Computed properties of Pb6S3SeTe2 (P3m1)

Pb6S3SeTe2 was derived from Cd6S3SeTe2 (P3m1; itself made from CdS by substitution) by replacing Cd by Pb.

VASP relaxed the cell in PBEsol, with PBE PAW potentials (S, Se, Te, Pb_d), a 450 eV cutoff, Gaussian smearing of 0.02 eV. That geometry also served for the hybrid HSE06 (VASP).

Computing times, on virtual CPUs of a shared server
Method | k-points | One run
PBEsol (VASP) | 6×6×1 | not given
TASK (GPAW) | 6×6×1 | 12 min on 6 CPUs
HSE06 (VASP) | 3×3×1 | not given
One run is the wall time to compute the 12-atom cell from scratch, at fixed geometry with those k-points, plus any analysis of its bands, orbitals and charges, which differs between methods.

The cell's proportions changed by 41% as it relaxed. A machine-learned potential finds that this structure, once disturbed, distorts and gains at least 77 meV per atom. The HSE06 k-mesh misses a band edge, which was reached by a step of 0.55 eV along the PBEsol bands. Spin-orbit coupling is left out of the properties listed below, though the crystal holds Pb and Te. The formation energy's elemental references include the S8 molecule.

Method | Band gap (eV) | Formation energy (eV/atom) | Volume per atom (Å³) | Harmonic-mean electron mass (m_e)
PBEsol | 0.78 | −0.329 | 35.48 | 0.250
HSE06 | 1.33 | n/a | n/a | n/a

In PBEsol the gap is direct; the valence edge is mainly Te p and Pb s; the conduction edge is mainly Pb p. The machine-learned potential PET-OMat-S disagrees on the volume per atom, giving 38.47 Å³. TASK in the program GPAW disagrees on the band gap, giving 1.72 eV.

At 0 K, the machine-learned potential PET-OMat-S finds almost no stiffness against one strain.

data_Pb6S3SeTe2
_symmetry_space_group_name_H-M 'P3m1'
_symmetry_Int_Tables_number 156
_cell_length_a 5.202
_cell_length_b 5.202
_cell_length_c 18.17
_cell_angle_alpha 90
_cell_angle_beta 90
_cell_angle_gamma 120
loop_
_atom_site_label
_atom_site_fract_x
_atom_site_fract_y
_atom_site_fract_z
S1 0.3333 0.6667 0.688
S2 0 0 0.8542
S3 0 0 0.1844
Se1 0.3333 0.6667 0.3558
Pb1 0.3333 0.6667 0.8456
Pb2 0 0 0.02
Pb3 0.3333 0.6667 0.5269
Pb4 0 0 0.6959
Pb5 0.3333 0.6667 0.1922
Pb6 0 0 0.344
Te1 0 0 0.5202
Te2 0.3333 0.6667 0.0187